Relaxed structures: Hf2Ta2S5Se3

Hydrostatic pressure was applied to Hf2Ta2S5Se3. The atoms and the lattice relaxed at each pressure.

Hf2Ta2S5Se3 (P3m1), relaxed in rev-vdW-DF2 (VASP):
{"group": "P3m1", "cell": {"a": 3.53, "c": 23.915}, "sites": [["Hf", "1a", 0, 0, 0.2538], ["Hf", "1a", 0, 0, 0.4971], ["S", "1b", "1/3", "2/3", 0.0623], ["S", "1b", "1/3", "2/3", 0.3151], ["S", "1b", "1/3", "2/3", 0.8114], ["S", "1c", "2/3", "1/3", 0.4357], ["S", "1c", "2/3", "1/3", 0.689], ["Se", "1b", "1/3", "2/3", 0.5678], ["Se", "1c", "2/3", "1/3", 0.1831], ["Se", "1c", "2/3", "1/3", 0.9327], ["Ta", "1a", 0, 0, 0.0019], ["Ta", "1a", 0, 0, 0.7501]]}

Hf2Ta2S5Se3 (P3m1), at 1.5 GPa, relaxed in r2SCAN+D3(BJ) (VASP):
{"group": "P3m1", "cell": {"a": 3.521, "c": 23.438}, "sites": [["Hf", "1a", 0, 0, 0.2536], ["Hf", "1a", 0, 0, 0.4973], ["S", "1b", "1/3", "2/3", 0.0624], ["S", "1b", "1/3", "2/3", 0.3154], ["S", "1b", "1/3", "2/3", 0.812], ["S", "1c", "2/3", "1/3", 0.4355], ["S", "1c", "2/3", "1/3", 0.6888], ["Se", "1b", "1/3", "2/3", 0.5681], ["Se", "1c", "2/3", "1/3", 0.1828], ["Se", "1c", "2/3", "1/3", 0.9322], ["Ta", "1a", 0, 0, 0.0016], ["Ta", "1a", 0, 0, 0.7503]]}

Hf2Ta2S5Se3 (P3m1), at 1.5 GPa, relaxed in rev-vdW-DF2 (VASP):
{"group": "P3m1", "cell": {"a": 3.506, "c": 23.358}, "sites": [["Hf", "1a", 0, 0, 0.2538], ["Hf", "1a", 0, 0, 0.4972], ["S", "1b", "1/3", "2/3", 0.0638], ["S", "1b", "1/3", "2/3", 0.3168], ["S", "1b", "1/3", "2/3", 0.8133], ["S", "1c", "2/3", "1/3", 0.4341], ["S", "1c", "2/3", "1/3", 0.6875], ["Se", "1b", "1/3", "2/3", 0.5698], ["Se", "1c", "2/3", "1/3", 0.1812], ["Se", "1c", "2/3", "1/3", 0.9307], ["Ta", "1a", 0, 0, 0.0017], ["Ta", "1a", 0, 0, 0.7503]]}

Hf2Ta2S5Se3 (P3m1), at 3 GPa, relaxed in r2SCAN+D3(BJ) (VASP):
{"group": "P3m1", "cell": {"a": 3.501, "c": 23.041}, "sites": [["Hf", "1a", 0, 0, 0.2536], ["Hf", "1a", 0, 0, 0.4974], ["S", "1b", "1/3", "2/3", 0.0635], ["S", "1b", "1/3", "2/3", 0.3167], ["S", "1b", "1/3", "2/3", 0.8132], ["S", "1c", "2/3", "1/3", 0.4343], ["S", "1c", "2/3", "1/3", 0.6877], ["Se", "1b", "1/3", "2/3", 0.5695], ["Se", "1c", "2/3", "1/3", 0.1815], ["Se", "1c", "2/3", "1/3", 0.9308], ["Ta", "1a", 0, 0, 0.0015], ["Ta", "1a", 0, 0, 0.7503]]}

Hf2Ta2S5Se3 (P3m1), at 3 GPa, relaxed in rev-vdW-DF2 (VASP):
{"group": "P3m1", "cell": {"a": 3.484, "c": 22.996}, "sites": [["Hf", "1a", 0, 0, 0.2538], ["Hf", "1a", 0, 0, 0.4972], ["S", "1b", "1/3", "2/3", 0.0649], ["S", "1b", "1/3", "2/3", 0.3181], ["S", "1b", "1/3", "2/3", 0.8145], ["S", "1c", "2/3", "1/3", 0.4329], ["S", "1c", "2/3", "1/3", 0.6863], ["Se", "1b", "1/3", "2/3", 0.5711], ["Se", "1c", "2/3", "1/3", 0.1799], ["Se", "1c", "2/3", "1/3", 0.9294], ["Ta", "1a", 0, 0, 0.0016], ["Ta", "1a", 0, 0, 0.7503]]}

Hf2Ta2S5Se3 (P3m1), at 6 GPa, relaxed in r2SCAN+D3(BJ) (VASP):
{"group": "P3m1", "cell": {"a": 3.466, "c": 22.5}, "sites": [["Hf", "1a", 0, 0, 0.2536], ["Hf", "1a", 0, 0, 0.4974], ["S", "1b", "1/3", "2/3", 0.0652], ["S", "1b", "1/3", "2/3", 0.3185], ["S", "1b", "1/3", "2/3", 0.815], ["S", "1c", "2/3", "1/3", 0.4326], ["S", "1c", "2/3", "1/3", 0.6859], ["Se", "1b", "1/3", "2/3", 0.5714], ["Se", "1c", "2/3", "1/3", 0.1796], ["Se", "1c", "2/3", "1/3", 0.9289], ["Ta", "1a", 0, 0, 0.0014], ["Ta", "1a", 0, 0, 0.7504]]}

Hf2Ta2S5Se3 (P3m1), at 6 GPa, relaxed in rev-vdW-DF2 (VASP):
{"group": "P3m1", "cell": {"a": 3.445, "c": 22.51}, "sites": [["Hf", "1a", 0, 0, 0.2538], ["Hf", "1a", 0, 0, 0.4973], ["S", "1b", "1/3", "2/3", 0.0666], ["S", "1b", "1/3", "2/3", 0.3199], ["S", "1b", "1/3", "2/3", 0.8163], ["S", "1c", "2/3", "1/3", 0.4312], ["S", "1c", "2/3", "1/3", 0.6846], ["Se", "1b", "1/3", "2/3", 0.573], ["Se", "1c", "2/3", "1/3", 0.178], ["Se", "1c", "2/3", "1/3", 0.9275], ["Ta", "1a", 0, 0, 0.0015], ["Ta", "1a", 0, 0, 0.7503]]}
